Computed properties of Y4AuHg (P4/mmm)

This crystal was modelled from Y4AgZn (P4/mmm) by replacing Ag by Au, then replacing Zn by Hg.

VASP relaxed the cell in PBEsol, with PBE PAW potentials (Y_sv, Au, Hg), a 450 eV cutoff, Gaussian smearing of 0.1 eV. That geometry also served for the hybrid HSE06 (VASP). A copy was also relaxed with the machine-learned potential MACE-MPA-0 and r2SCAN (VASP).

Computing times, on virtual CPUs of a shared Intel Xeon server
Method | k-points | One run
PBEsol (VASP) | 11×11×3 | 2 min on 1 CPU
r2SCAN (VASP) | 11×11×3 | 4.3 min on 2 CPUs
SCAN+rVV10 (VASP) | 11×11×3 | 3.3 min on 8 CPUs
HSE06 (VASP) | 12×12×4 | 1.9 h on 16 CPUs
MACE-MPA-0 | n/a | under 1 s on 1 CPU
One run is the wall time to compute the 6-atom cell from scratch, at fixed geometry with those k-points, plus any analysis of its bands, orbitals and charges, which differs between methods. HSE06 (VASP) takes its exact exchange from every second k-point along each axis.

HSE06 tends to make a metal's bands too wide and its moments too large, so a GGA is often nearer to measurement. The density of states is a broadened average over interpolated bands, and can be 20% or more from the value at the Fermi level itself.

data_Y4AuHg
_symmetry_space_group_name_H-M 'P4/mmm'
_symmetry_Int_Tables_number 123
_cell_length_a 3.591
_cell_length_b 3.591
_cell_length_c 12.209
_cell_angle_alpha 90
_cell_angle_beta 90
_cell_angle_gamma 90
loop_
_atom_site_label
_atom_site_fract_x
_atom_site_fract_y
_atom_site_fract_z
Hg1 0.5 0.5 0.5
Y1 0 0 0.345
Y2 0.5 0.5 0.1394
Au1 0 0 0

At 0 K, PBEsol finds no imaginary vibration at the zone centre.

Property | PBEsol | HSE06 | MACE-MPA-0 | r2SCAN
Formation energy (eV/atom) | −0.456 | n/a | −0.433 | −0.483
Volume per atom (Å³) | 26.23 | n/a | 27.91 | 27.78
Bulk modulus (GPa) | 58 | n/a | 55 | 58
Density of states at E_F (states/eV per atom) | 1.72 | 1.07 | n/a | 1.61
Shear modulus (GPa) | 23 | n/a | 24 | 26
Debye temperature from elasticity (K) | 192 | n/a | 195 | 205
Highest phonon at Γ (cm⁻¹) | 149 | n/a | 112 | 143

It has no band gap in PBEsol, and the states at the Fermi level are mainly Y d. It has none in HSE06 either. SCAN+rVV10 in the program VASP disagrees on the formation energy, giving −0.610 eV/atom.